Relaxed structures: NaCl

Films of NaCl with (001) faces were cut to different thicknesses. Each has the bulk's composition, and bare surfaces. The in-plane lattice was held at the bulk's, and all atoms relaxed.

NaCl (Fm-3m), relaxed in PBEsol+D3(BJ) (VASP):
{"group": "Fm-3m", "cell": {"a": 5.491}, "sites": [["Cl", "4b", 0, 0, 0.5], ["Na", "4a", 0, 0, 0]]}

NaCl (Fm-3m), relaxed in MS2 (VASP):
{"group": "Fm-3m", "cell": {"a": 5.555}, "sites": [["Cl", "4b", 0, 0, 0.5], ["Na", "4a", 0, 0, 0]]}

The (001) surface of NaCl (Fm-3m), 5.6 Å film, relaxed in PBEsol+D3(BJ) (VASP):
4
Lattice="3.8827 0 0 0 3.8827 0 0 0 15.7972" pbc="T T F"
Cl 0 0 6.439
Na 1.941 1.941 6.596
Na 0 0 9.201
Cl 1.941 1.941 9.359

The (001) surface of NaCl (Fm-3m), 5.6 Å film, relaxed in MS2 (VASP):
4
Lattice="3.9277 0 0 0 3.9277 0 0 0 15.7972" pbc="T T F"
Cl 0 0 6.44
Na 1.964 1.964 6.607
Na 0 0 9.19
Cl 1.964 1.964 9.357

The (001) surface of NaCl (Fm-3m), 8.4 Å film, relaxed in PBEsol+D3(BJ) (VASP):
6
Lattice="3.8827 0 0 0 3.8827 0 0 0 18.5945" pbc="T T F"
Cl 0 0 6.477
Na 1.941 1.941 6.569
Na 0 0 9.297
Cl 1.941 1.941 9.297
Na 1.941 1.941 12.025
Cl 0 0 12.117

The (001) surface of NaCl (Fm-3m), 8.4 Å film, relaxed in MS2 (VASP):
6
Lattice="3.9277 0 0 0 3.9277 0 0 0 18.5945" pbc="T T F"
Cl 0 0 6.377
Na 1.964 1.964 6.414
Na 0 0 9.297
Cl 1.964 1.964 9.297
Cl 0 0 12.217
Na 1.964 1.964 12.181

The (001) surface of NaCl (Fm-3m), 11.2 Å film, relaxed in r2SCAN (VASP):
8
Lattice="3.9506 0 0 0 3.9506 0 0 0 21.3917" pbc="T T F"
Cl 0 0 6.449
Na 1.975 1.975 6.552
Na 0 0 9.265
Cl 1.975 1.975 9.308
Cl 0 0 12.084
Na 1.975 1.975 12.126
Na 0 0 14.84
Cl 1.975 1.975 14.943

The (001) surface of NaCl (Fm-3m), 11.2 Å film, relaxed in PBEsol+D3(BJ) (VASP):
8
Lattice="3.8827 0 0 0 3.8827 0 0 0 21.3917" pbc="T T F"
Cl 0 0 6.495
Na 1.941 1.941 6.612
Na 0 0 9.288
Cl 1.941 1.941 9.337
Cl 0 0 12.054
Na 1.941 1.941 12.104
Na 0 0 14.78
Cl 1.941 1.941 14.897

The (001) surface of NaCl (Fm-3m), 11.2 Å film, relaxed in MS2 (VASP):
8
Lattice="3.9277 0 0 0 3.9277 0 0 0 21.3917" pbc="T T F"
Cl 0 0 6.381
Na 1.964 1.964 6.469
Na 0 0 9.223
Cl 1.964 1.964 9.274
Cl 0 0 12.117
Na 1.964 1.964 12.168
Na 0 0 14.923
Cl 1.964 1.964 15.01

The (001) surface of NaCl (Fm-3m), 14.0 Å film, relaxed in PBEsol+D3(BJ) (VASP):
10
Lattice="3.8827 0 0 0 3.8827 0 0 0 24.189" pbc="T T F"
Cl 0 0 6.511
Na 1.941 1.941 6.619
Na 0 0 9.313
Cl 1.941 1.941 9.345
Cl 0 0 12.094
Na 1.941 1.941 12.094
Cl 1.941 1.941 14.844
Na 0 0 14.876
Na 1.941 1.941 17.57
Cl 0 0 17.678

The (001) surface of NaCl (Fm-3m), 14.0 Å film, relaxed in MS2 (VASP):
10
Lattice="3.9277 0 0 0 3.9277 0 0 0 24.189" pbc="T T F"
Cl 0 0 6.413
Na 1.964 1.964 6.492
Na 0 0 9.269
Cl 1.964 1.964 9.28
Cl 0 0 12.094
Na 1.964 1.964 12.094
Na 0 0 14.92
Cl 1.964 1.964 14.909
Na 1.964 1.964 17.697
Cl 0 0 17.776
